Crystal record: Na4RhO4 (I4/m)

This crystal was derived from Na4IrO4 (I4/m) by replacing Ir by Rh.

How was it computed?
We optimised the atoms and lattice with plane-wave PBE in VASP, keeping the symmetry. For comparison we relaxed it with the machine-learned potential MACE-MPA-0.

Computing times, on virtual CPUs of a shared server
Method | k-points | One run
PBE (VASP) | 8×8×8 | 2.6 min on 4 CPUs
MACE-MPA-0 | n/a | under 1 s on 1 CPU
One run is the wall time to compute the 9-atom cell from scratch, at fixed geometry with those k-points, plus any analysis of its bands, orbitals and charges, which differs between methods.

The spins were started parallel, and another order may lie lower.

Where are the atoms?
The crystal is tetragonal (I4/m). Its primitive cell in POSCAR format:
Na4RhO4
1.0
-5.1454 -2.3636 0
5.1454 -2.3636 0
0 2.3636 5.1454
O Na Rh
4 4 1
Direct
0.748 0.0818 0.8298
0.252 0.9182 0.1702
0.9182 0.748 0.6663
0.0818 0.252 0.3337
0.4013 0.1963 0.5976
0.5987 0.8037 0.4024
0.8037 0.4013 0.2051
0.1963 0.5987 0.7949
0 0 0

Na has 5 O at 2.30 to 2.66 Å; Rh has 4 O at 1.93 Å.

What is known of its stability?
At 0 K, MACE-MPA-0 finds no imaginary vibration in a supercell of 72 atoms.

What does the calculation predict?
Property | PBE | MACE-MPA-0
Band gap (eV) | 0.52 | n/a
Formation energy (eV/atom) | −1.231 | −1.311
Spin moment per atom (μB) | 0.33 | n/a
Volume per atom (Å³) | 13.91 | 13.73
Bulk modulus (GPa) | n/a | 41

In PBE the valence edge is mainly O p and Rh d; the conduction edge is mainly Rh d and O p.